Relaxed structures: Ba2SiN2Cl2

In Ba2SiN2Cl2 at 2 GPa, every Ba atom was replaced by Ca or Pb. Each began in the structure of Ba2SiN2Cl2, and the atoms and the lattice relaxed at 2 GPa within its symmetry.

Ba2SiN2Cl2 (C2/m), at 2 GPa, relaxed in PBE (doubtful):
{"group": "C2/m", "cell": {"a": 11.001, "b": 4.403, "c": 7.475, "beta": 102.25}, "sites": [["Ba", "4i", 0.1809, 0.5, 0.2606], ["Cl", "4i", 0.1206, 0.5, 0.8313], ["N", "4i", 0.13, 0, 0.435], ["Si", "2c", 0, 0, 0.5]]}

Pb2SiN2Cl2 (C2/m), at 2 GPa, relaxed in PBE:
{"group": "C2/m", "cell": {"a": 11.241, "b": 3.784, "c": 6.985, "beta": 100.02}, "sites": [["Cl", "4i", 0.0716, 0.5, 0.7716], ["N", "4i", 0.1386, 0, 0.4475], ["Pb", "4i", 0.1998, 0.5, 0.2722], ["Si", "2c", 0, 0, 0.5]]}
